Orthorhombic Pb2NiGe2O7 from first principles

The starting structure is that of Sr2CuGe2O7 (P-421m), with Cu replaced by Ni, and Sr replaced by Pb.

Method
VASP relaxed the atoms and the lattice in PBE+U, with PBE PAW potentials (O, Ni_pv, Ge_d, Pb_d), a 520 eV cutoff, Gaussian smearing of 0.05 eV, U = 6.2 eV on Ni d and 3×3×4 k-points along the computed cell's own vectors. r2SCAN was run once at that geometry, with no U, from the same starting spins. The spins are collinear and spin–orbit coupling is left out, so no moment has an orbital part. An atom's moment is the part within a sphere round it, so the atoms' moments needn't add up to the cell's. In a test, such moments on V to Ni lay typically 0.2 to 0.4 μB from measured ordered moments. In a test, a search of spin orders like the one below ended with antiparallel spins for three in four known antiferromagnets, and with parallel ones for seven in eight ferromagnets.

Computing times, on virtual CPUs of a shared Intel Xeon server
Method | k-points | Work | Runs | Total CPU time
PBE+U (VASP) | 3×3×4 | 1 cell of 24 atoms, relaxed | 14 | 14 h
r2SCAN (VASP) | 3×3×4 | 1 cell of 24 atoms, fixed geometry | 1 | 2.4 h
A total includes any relaxation, mostly from another method's geometry, and further runs for band edges, spin states, other properties or references, whose cells and meshes can differ.

The PBE+U formation energy is against the pure elements, each relaxed by the same method but with no U on Ni. It includes the fitted corrections of Wang et al. (2021) that the Materials Project uses: −0.687 eV for each O and −2.541 eV for each Ni. In a test on known compounds, such values lay typically 0.05 eV per atom from measured enthalpies, and over 0.18 in one case of ten. It doesn't show whether the crystal is stable against other compounds.

Results
Property | Method and value
Net spin moment of the 24-atom cell | PBE+U gives 4.00 μB, r2SCAN gives 4.01 μB
Formation energy | PBE+U gives −1.778 eV/atom
Volume | PBE+U gives 15.85 Å³ per atom

In PBE+U the state given has parallel spins, and a gap at the computed k-points. Its spins started with sizes of 3 μB on Ni. The crystal was first relaxed from a start with parallel spins, and one other pattern of signs was then tried at that geometry. The first state was taken further. The other had antiparallel spins that cancel, and lay 100 meV per atom of Ni above it. An order that wasn't tried may lie lower. While the symmetry was kept, the lowest of these states had partly filled d levels and no gap. So it was relaxed again with no symmetry, which lets the d orbitals fill otherwise. That lowered it by 101 meV per atom, and gave the structure and values here. The orders weren't compared again. Any distortions of under 0.02 Å were then averaged out. The crystal started in the space group P-421m and ended in P21212. That change may belong to this one state at 0 K, and need not be seen in a sample.

Structure
The crystal is orthorhombic, P21212 (No. 18), with a = 8.209 Å, b = 8.509 Å, c = 5.445 Å. These and the sites are of the conventional cell, and the computed one has 24 atoms.

Element | Site | Position | Spin moment in PBE+U (μB) | Spin moment in r2SCAN (μB)
O | 4c | 0.0905, 0.8152, 0.3023 | 0.03 | 0.05
O | 4c | 0.1681, 0.0899, 0.6910 | 0.03 | 0.06
O | 4c | 0.3454, 0.1441, 0.2169 | 0.00 | 0.00
O | 2b | 0, 1/2, 0.3514 | 0.00 | 0.00
Ni | 2a | 0, 0, 0.4715 | 1.80 | 1.69
Ge | 4c | 0.3526, 0.1406, 0.5379 | 0.00 | 0.00
Pb | 4c | 0.6632, 0.1863, 0.0149 | 0.00 | 0.00